Computed properties of Pd2Te2SeS (Pm)

The starting structure is that of PdTeSe (P3m1), with half of the Se replaced by S in one ordered arrangement.

PBE: plane-wave DFT (VASP), gave the structure
PET-MAD-S 1.6: machine-learned potential, relaxed for itself

Computing times, on virtual CPUs of a shared server
Method | k-points | One run
PBE (VASP) | 8×10×6 | 2.8 min on 1 CPU
r2SCAN (VASP) | 8×10×6 | 4 min on 2 CPUs
PET-MAD-S 1.6 | n/a | under 1 s on 1 CPU
One run is the wall time to compute the 6-atom cell from scratch, at fixed geometry with those k-points, plus any analysis of its bands, orbitals and charges, which differs between methods.

The density of states is a broadened average over interpolated bands, and can be 20% or more from the value at the Fermi level itself. The formation energy's elemental references include the S8 molecule.

The crystal is monoclinic (Pm). Its primitive cell in extended XYZ format, in Å:
6
Lattice="4.9603 0 -0.003 0 3.9114 0 -0.004 0 6.7693" pbc="T T T"
S 1.212 1.956 5.661
Se 1.35 0 2.226
Pd 0.054 1.956 1.085
Pd 0.09 0 4.556
Te 3.539 0 0.01
Te 3.666 1.956 3.38

Formation energy (eV/atom): PBE gives −0.271, PET-MAD-S 1.6 gives −0.313
Volume per atom (Å³): PBE gives 21.89, PET-MAD-S 1.6 gives 21.95
Bulk modulus (GPa): PET-MAD-S 1.6 gives 52
Density of states at E_F (states/eV per atom): PBE gives 0.42

It has no band gap in PBE, and the states at the Fermi level are mainly Pd d and Te p.

At 0 K, PET-MAD-S 1.6 finds no imaginary vibration in a supercell of 48 atoms.